Monoclinic Zn2ZrTi3O10 from first principles

This crystal was derived from FeTi2O5 (Cmcm) by replacing 25% of the Ti by Zr in an ordered pattern, then replacing Fe by Zn.

How was it computed?
The geometry is from HSE06 (our DFT code, 420 eV cutoff) under symmetry constraints. Values from r2SCAN (our DFT code) and the machine-learned potential MACE-MPA-0 follow a separate relaxation.

Computing times, on virtual CPUs of a shared AMD EPYC server
Method | k-points | One run
HSE06 (our DFT code) | 7×7×3 | 77 s on 4 CPUs
HSE06 (VASP) | 4×4×2 | not given
r2SCAN (our DFT code) | 7×7×3 | 1.8 min on 1 CPU
r2SCAN+rVV10 (our DFT code) | 7×7×3 | 2 min on 1 CPU
HISS (our DFT code) | 4×4×2 | 3.3 min on 1 CPU
HSE06+BSE (VASP) | 7×7×2 | not given
MACE-MPA-0 | n/a | under 1 s on 1 CPU
One run is the wall time to compute the 16-atom cell from scratch, at fixed geometry with those k-points, plus any analysis of its bands, orbitals and charges, which differs between methods. Semilocal runs correct the energies, forces and stresses of HSE06 (VASP) and HISS (our DFT code) for a coarse k-mesh, and a single run's time leaves them out. The time of a method with +BSE in its name includes its semilocal bands and screening, but not the run whose gap it borrows.

Where are the atoms?
The crystal is monoclinic (Cm). Its primitive cell in POSCAR format:
Zn2ZrTi3O10
1.0
1.8852 -4.9413 -0.0504
1.8852 4.9413 0.0504
0 0.1031 10.2376
O Zr Ti Zn
10 1 3 2
Direct
0.2178 0.7822 0.2444
0.7807 0.2193 0.7595
0.9551 0.0449 0.1122
0.0376 0.9624 0.8927
0.0637 0.9363 0.6071
0.9616 0.0384 0.3836
0.6825 0.3175 0.0568
0.3098 0.6902 0.9471
0.3112 0.6888 0.5479
0.686 0.314 0.4291
0.8676 0.1324 0.5708
0.1365 0.8635 0.4276
0.133 0.867 0.0689
0.8623 0.1377 0.9412
0.8127 0.1873 0.2491
0.1819 0.8181 0.762

Zr has 6 O at 1.97 to 2.29 Å; Ti has 6 O at 1.78 to 2.17 Å; Zn has 6 O at 1.95 to 2.56 Å.

What does the calculation predict?
Method | Band gap (eV) | Formation energy (eV/atom) | Volume per atom (Å³) | Harmonic-mean hole mass (m_e)
HSE06 | 4.36 | −2.833 | 11.92 | 2.78
r2SCAN | 2.98 | −2.940 | 11.97 | 2.92
MACE-MPA-0 | n/a | n/a | 12.46 | n/a

In HSE06 the gap is indirect; the conduction edge is mainly Ti d. Excitons were added by the Bethe-Salpeter equation (HSE06+BSE, in VASP), on r2SCAN bands moved rigidly to the gap of HSE06. In tests, such excitons' binding energies lay 10 to 90% above those of published calculations. The ions are held still. In a polar crystal their screening weakens the real binding, at times severalfold if it is well under 1 eV. The equation's k-mesh and limited bands can put its refractive index 5% off, or 10% near the absorption edge. HSE06's gap is often 1 to 3 eV too narrow in a wide-gap crystal, and about 1 eV in a thin film, which puts the excitons too low by as much, and an index up to 15% too high. In HSE06+BSE, the lowest direct exciton's binding energy is 0.85 eV, the lowest bright exciton's energy is 3.86 eV and the mean refractive index at 589 nm is 2.23. The binding energy counts from the smallest direct gap, and that exciton is bright.

What is known of its stability?
At 0 K, PBEsol in our DFT code finds no imaginary vibration at the zone centre.